Relaxed structures: Mg2TiO4

In Mg2TiO4, every Mg atom was replaced by Ca or Zn. Each began in the structure of Mg2TiO4, and the atoms and the lattice relaxed within its symmetry.

Mg2TiO4 (P4122), relaxed in HSE06 (VASP):
{"group": "P4_122", "cell": {"a": 5.969, "c": 8.389}, "sites": [["Mg", "4a", 0, 0.2486, 0], ["Mg", "4c", 0.2521, 0.2521, 0.375], ["O", "8d", 0.0273, 0.2635, 0.7519], ["O", "8d", 0.2612, 0.4832, 0.9828], ["Ti", "4b", 0.2369, 0.5, 0.75]]}

Mg2TiO4 (P4122), relaxed in PBEsol (VASP):
{"group": "P4_122", "cell": {"a": 5.978, "c": 8.387}, "sites": [["Mg", "4a", 0, 0.2493, 0], ["Mg", "4c", 0.2518, 0.2518, 0.375], ["O", "8d", 0.0272, 0.2628, 0.752], ["O", "8d", 0.2614, 0.4833, 0.9834], ["Ti", "4b", 0.2375, 0.5, 0.75]]}

Ca2TiO4 (P4122), relaxed in PBEsol (VASP):
{"group": "P4_122", "cell": {"a": 6.549, "c": 8.737}, "sites": [["Ca", "4a", 0, 0.2706, 0], ["Ca", "4c", 0.2486, 0.2486, 0.375], ["O", "8d", 0.0606, 0.2842, 0.7355], ["O", "8d", 0.2817, 0.4805, 0.9751], ["Ti", "4b", 0.2591, 0.5, 0.75]]}

Ca2TiO4 (P4122), relaxed in r2SCAN (VASP):
{"group": "P4_122", "cell": {"a": 6.61, "c": 8.718}, "sites": [["Ca", "4a", 0, 0.2708, 0], ["Ca", "4c", 0.248, 0.248, 0.375], ["O", "8d", 0.0625, 0.2852, 0.7336], ["O", "8d", 0.2826, 0.4787, 0.9761], ["Ti", "4b", 0.2602, 0.5, 0.75]]}

Zn2TiO4 (P4122), relaxed in HSE06 (VASP):
{"group": "P4_122", "cell": {"a": 6.014, "c": 8.418}, "sites": [["O", "8d", 0.0269, 0.2666, 0.749], ["O", "8d", 0.2665, 0.4846, 0.9815], ["Ti", "4b", 0.239, 0.5, 0.75], ["Zn", "4a", 0, 0.2449, 0], ["Zn", "4c", 0.2531, 0.2531, 0.375]]}

Zn2TiO4 (P4122), relaxed in PBEsol (VASP):
{"group": "P4_122", "cell": {"a": 6.001, "c": 8.369}, "sites": [["O", "8d", 0.0246, 0.265, 0.7496], ["O", "8d", 0.2662, 0.4851, 0.9833], ["Ti", "4b", 0.2388, 0.5, 0.75], ["Zn", "4a", 0, 0.2442, 0], ["Zn", "4c", 0.2528, 0.2528, 0.375]]}

Zn2TiO4 (P4122), relaxed in r2SCAN (VASP):
{"group": "P4_122", "cell": {"a": 6.011, "c": 8.397}, "sites": [["O", "8d", 0.0246, 0.2647, 0.7497], ["O", "8d", 0.2653, 0.4845, 0.9833], ["Ti", "4b", 0.2384, 0.5, 0.75], ["Zn", "4a", 0, 0.244, 0], ["Zn", "4c", 0.2528, 0.2528, 0.375]]}
